Monoclinic MgZnGeSe4 from first principles

This crystal was built from MgZnSnO4 (C2/m; itself made from Mg2SiO4 by substitution) by replacing O by Se, then replacing Sn by Ge.

We optimised the atoms and lattice with plane-wave PBE in GPAW, keeping the symmetry. For comparison we relaxed it with the machine-learned potential SevenNet-0.

Computing times, on virtual CPUs of a shared server
Method | k-points | One run
PBE (GPAW) | 5×5×5 | 17 min on 8 CPUs
SevenNet-0 | n/a | under 1 s on 1 CPU
One run is the wall time to compute the 14-atom cell from scratch, at fixed geometry with those k-points, plus any analysis of its bands, orbitals and charges, which differs between methods.

A machine-learned potential finds that this structure, once disturbed, distorts and gains at least 65 meV per atom. The density of states is a broadened average over interpolated bands, and can be 20% or more from the value at the Fermi level itself.

Property | PBE | SevenNet-0
Formation energy (eV/atom) | −0.461 | −0.491
Volume per atom (Å³) | 24.43 | 24.87
Density of states within 0.4 eV of E_F (states/eV per atom) | 0.25 | n/a

It has no band gap in PBE, and the states at the Fermi level are mainly Se p.

At 0 K, SevenNet-0 finds it unstable, with imaginary vibration at the zone centre (down to 84i cm⁻¹).

{"space_group": "C2/m (No. 12)", "abc_angstrom": [13.364, 7.451, 6.974], "angles": [90, 99.97, 90], "sites": [["Se", "4i", 0.631, 0, 0.3245], ["Se", "4i", 0.1331, 0, 0.2823], ["Se", "8j", 0.3602, 0.269, 0.1866], ["Mg", "4f", 0.25, 0.25, 0.5], ["Zn", "2a", 0, 0, 0], ["Zn", "2d", 0, 0.5, 0.5], ["Ge", "4i", 0.2477, 0, 0.0402]]}